Co4InGe3 (R3)

Co4InGe3 was built from Co4GaGe3 (R3) by replacing Ga by In.

How was it computed?
Quantum ESPRESSO relaxed the cell in PBEsol, with GBRV 1.5 ultrasoft PBEsol pseudopotentials, cutoffs of 50 Ry for the orbitals and 400 Ry for the density, and Gaussian smearing of 0.1 eV. That geometry also served for r2SCAN (VASP). A copy was also relaxed with the machine-learned potential MACE-MPA-0.

Computing times, on virtual CPUs of a shared Intel Xeon server
Method | k-points | One run
PBEsol (Quantum ESPRESSO) | 8×8×8 | 3.3 min on 16 CPUs
r2SCAN (VASP) | 8×8×8 | not given
MACE-MPA-0 | n/a | under 1 s on 1 CPU
One run is the wall time to compute the 8-atom cell from scratch, at fixed geometry with those k-points, plus any analysis of its bands, orbitals and charges, which differs between methods.

The density of states is a broadened average over interpolated bands, and can be 20% or more from the value at the Fermi level itself. The spins were started parallel, and another order may lie lower.

Where are the atoms?
{"space_group": "R3 (No. 146, hexagonal axes)", "abc_angstrom": [6.511, 6.511, 8.328], "angles": [90, 90, 120], "sites": [["Co", "3a", 0, 0, 0.6516], ["Co", "9b", 0.0016, 0.2491, 0.1138], ["In", "3a", 0, 0, 0.3456], ["Ge", "9b", 0.6157, 0.0576, 0.2204]]}

What does the calculation predict?
Formation energy (eV/atom): PBEsol gives −0.122, MACE-MPA-0 gives −0.074
Spin moment per atom (μB): PBEsol gives 0.13, r2SCAN gives 0.38
Volume per atom (Å³): PBEsol gives 12.74, MACE-MPA-0 gives 13.33
Bulk modulus (GPa): MACE-MPA-0 gives 139
Density of states at E_F (states/eV per atom): PBEsol gives 0.77, r2SCAN gives 0.24

It has no band gap in PBEsol, and the states at the Fermi level are mainly Co d.

What is known of its stability?
At 0 K, MACE-MPA-0 finds no imaginary vibration in a supercell of 64 atoms.